Relaxed structures: Al2GeSiO7

In Al2GeSiO7, a fraction x of the Ge atoms was replaced by Sn. Every composition used one cell of 22 atoms with 2 of these sites, and the atoms and the lattice relaxed.

Al2SnSiO7 (Cm), relaxed in PBE:
{"group": "Cm", "cell": {"a": 6.544, "b": 7.756, "c": 5.305, "beta": 109.74}, "sites": [["Al", "4b", 0.0532, 0.2998, 0.9639], ["O", "2a", 0.0358, 0, 0.6025], ["O", "2a", 0.0733, 0.5, 0.1567], ["O", "2a", 0.444, 0, 0.6615], ["O", "4b", 0.1776, 0.1761, 0.2564], ["O", "4b", 0.2826, 0.3009, 0.83], ["Si", "2a", 0.194, 0, 0.4223], ["Sn", "2a", 0.2261, 0.5, 0.5564]]}
